Crystal record: RbNiAsF6 (P3)

This crystal was modelled from RbNiSbF6 (P3) by replacing Sb by As.

Method
We optimised the atoms and lattice with plane-wave HSE06 in our DFT code, keeping the symmetry. For comparison we relaxed it with r2SCAN (our DFT code).

Computing times, on virtual CPUs of a shared Intel Xeon server
Method | k-points | One run
HSE06 (our DFT code) | 3×3×3 | 4.1 min on 1 CPU
r2SCAN (our DFT code) | 5×5×5 | 2.2 min on 2 CPUs
r2SCAN+rVV10 (our DFT code) | 5×5×5 | 2.4 min on 1 CPU
PBEsol0 (our DFT code) | 4×4×4 | 2.7 min on 4 CPUs
PBEsol+DMFT (w2dynamics) | 8×8×6 | not given
One run is the wall time to compute the 9-atom cell from scratch, at fixed geometry with those k-points, plus any analysis of its bands, orbitals and charges, which differs between methods. Semilocal runs correct the energies, forces and stresses of HSE06 (our DFT code) and PBEsol0 (our DFT code) for a coarse k-mesh, and a single run's time leaves them out. DMFT's k-points and times are for primitive cells, which can have fewer atoms, and one run covers its bands and all the iterations of its loop.

A machine-learned potential finds that this structure, once disturbed, distorts and gains at least 8 meV per atom. The HSE06 k-mesh is coarse, which can put its gap about 0.1 eV off. Bulk RbNiAsF6 was computed with parallel spins. At its relaxed geometry under PBEsol, the lower of two antiparallel starts ends within 15 meV per magnetic atom, so the true order is left open.

Properties
Property | Method and value
Band gap (eV) | HSE06 gives 5.44, r2SCAN gives 3.18
Formation energy (eV/atom) | HSE06 gives −2.368, r2SCAN gives −2.340
Spin moment per atom (μB) | HSE06 gives 0.22, r2SCAN gives 0.22
Volume per atom (Å³) | HSE06 gives 17.64, r2SCAN gives 16.98

Local-orbital LDA in the program CP2K disagrees on the band gap, giving 1.11 eV. PBEsol in our DFT code disagrees on the band gap, giving 1.47 eV. The Bethe-Salpeter method HSE06+BSE in the program VASP has no result, as its attraction between an electron and a hole came out nearly as large as the gap, or larger. Dynamical mean-field theory (PBEsol+DMFT in w2dynamics; U = 8.9 eV and J = 0.93 eV on Ni d; a static U of 2 eV on As p and 12 eV on F p) describes the paramagnet at 600 K. Such results depend on U and J, and a gap is typically 0.6 eV off. The paramagnet is an insulator, whose states are 16% Ni d just below the gap and 50% just above. It has a gap of about 7.0 eV and unscreened d moments of up to 1.9 μB.

Stability
At 0 K, HSE06 finds no imaginary vibration at the zone centre. The machine-learned potential CHGNet 0.3.0 relaxes the crystal into a higher symmetry, or very nearly so.

Structure
{"space_group": "P3 (No. 143)", "abc_angstrom": [5.578, 5.578, 5.893], "angles": [90, 90, 120], "sites": [["F", "3d", 0.0451, 0.3533, 0.6251], ["F", "3d", 0.6053, 0.0386, 0.2754], ["Ni", "1b", 0.3333, 0.6667, 0.465], ["Rb", "1a", 0, 0, 0.9662], ["As", "1c", 0.6667, 0.3333, 0.4702]]}